Relaxed structures: GaNO4

In GaNO4, one Ga atom in 4 was replaced by Ge, Cd or Sn. All runs used one cell of 24 atoms, in which the atoms and the lattice relaxed.

Ge substituting for Ga in GaNO4 (I-4), 1 in 4, spin-polarized, relaxed in PBEsol (VASP):
24
Lattice="4.7875 -4.8916 -0.0532 4.4179 4.5221 -0.1397 -0.3246 4.6442 6.1168" pbc="T T T"
Ge 0.272 -0.07 0.123
O 3.609 -1.337 0.729
O 5.35 1.39 0.707
O 3.731 3.041 0.665
O 1.253 0.923 1.062
N 4.317 -2.166 1.473
N 4.501 2.141 1.481
O 8.058 1.459 2.028
O 5.38 -1.634 2.052
O 3.647 1.342 2.13
O 5.252 2.921 2.304
Ga 1.887 1.918 2.528
Ga 6.659 2.005 3.133
O 5.864 0.405 3.606
O 2.637 3.564 3.564
O 7.447 3.578 3.794
O 5.95 5.342 3.957
N 1.956 4.409 4.293
N 6.717 4.418 4.578
O 2.848 5.284 4.961
O 1.103 3.649 5.158
O 5.873 3.67 5.377
O 3.29 0.614 5.513
Ga 4.301 4.581 5.901

Cd substituting for Ga in GaNO4 (I-4), 1 in 4, spin-polarized, relaxed in PBEsol (VASP):
{"group": "I-4", "cell": {"a": 6.607, "c": 12.737}, "sites": [["Cd", "2a", 0, 0, 0], ["Ga", "2b", 0, 0, 0.5], ["Ga", "2c", 0, 0.5, 0.25], ["Ga", "2d", 0, 0.5, 0.75], ["N", "8g", 0.2353, 0.2407, 0.6311], ["O", "8g", 0.0616, 0.7652, 0.4259], ["O", "8g", 0.0692, 0.2408, 0.6976], ["O", "8g", 0.0813, 0.2572, 0.1847], ["O", "8g", 0.0924, 0.7194, 0.9282]]}

Sn substituting for Ga in GaNO4 (I-4), 1 in 4, spin-polarized, relaxed in PBEsol (VASP):
{"group": "I-4", "cell": {"a": 6.567, "c": 12.96}, "sites": [["Ga", "2b", 0, 0, 0.5], ["Ga", "2c", 0, 0.5, 0.25], ["Ga", "2d", 0, 0.5, 0.75], ["N", "8g", 0.2337, 0.242, 0.6328], ["O", "8g", 0.0678, 0.7657, 0.4274], ["O", "8g", 0.0708, 0.2384, 0.6988], ["O", "8g", 0.0778, 0.2573, 0.183], ["O", "8g", 0.0826, 0.7179, 0.9234], ["Sn", "2a", 0, 0, 0]]}
